Relaxed structures: Bi2Sb2Te5Se

Sheets with different numbers of (001) layers were taken from layered Bi2Sb2Te5Se, stacked as in the bulk. Indices refer to the conventional cell of the ordered crystal (P1). On the hexagonal axes of the simpler crystal in which Se and Te aren't told apart, (001) is of the type {0001}. Each sheet stands free in vacuum, and its atoms and in-plane lattice relaxed.

Bi2Sb2Te5Se (Cm), relaxed in PBE+D3(BJ):
{"group": "Cm", "cell": {"a": 20.055, "b": 4.29, "c": 7.429, "beta": 97.12}, "sites": [["Bi", "2a", 0.1017, 0, 0.7065], ["Bi", "2a", 0.1023, 0.5, 0.1944], ["Sb", "2a", 0.3979, 0.5, 0.2992], ["Sb", "2a", 0.401, 0, 0.7999], ["Se", "2a", 0.1798, 0.5, 0.8933], ["Te", "2a", 0.1905, 0, 0.3974], ["Te", "2a", 0.3138, 0, 0.1], ["Te", "2a", 0.3149, 0.5, 0.6094], ["Te", "2a", 0.4977, 0.5, 0.0013], ["Te", "2a", 0.5, 0, 0.4985]]}

A sheet of Bi2Sb2Te5Se (Cm), 1 layer, relaxed in PBE+D3(BJ):
10
Lattice="4.2573 0 0 0 7.3724 0 0 0 20.5592" pbc="T T F"
Te 0 2.455 6.498
Te 2.129 6.14 6.502
Sb 2.129 1.229 8.213
Sb 0 4.907 8.204
Te 2.129 3.688 10.197
Te 0 7.366 10.166
Bi 0 2.433 12.271
Bi 2.129 6.182 12.293
Se 2.129 1.231 13.798
Te 0 4.918 14.063

A sheet of Bi2Sb2Te5Se (Cm), 2 layers, relaxed in PBE+D3(BJ):
20
Lattice="4.271 0 0 -0.0001 7.3961 0 0 0 31.1749" pbc="T T F"
Te 0 2.476 6.797
Te 2.136 6.163 6.809
Sb 2.136 1.245 8.499
Sb 0 4.933 8.505
Te 0 0.005 10.444
Te 2.136 3.7 10.504
Bi 0 2.435 12.56
Bi 2.136 6.218 12.553
Se 2.136 1.236 14.108
Te 0 4.942 14.322
Te 0 0.056 16.817
Te 2.135 3.675 16.848
Sb 2.135 6.179 18.498
Sb 0 2.482 18.59
Te 2.135 1.228 20.502
Te 0 4.969 20.514
Bi 0 0.053 22.635
Bi 2.135 3.689 22.576
Se 0 2.494 24.105
Te 2.135 6.172 24.384
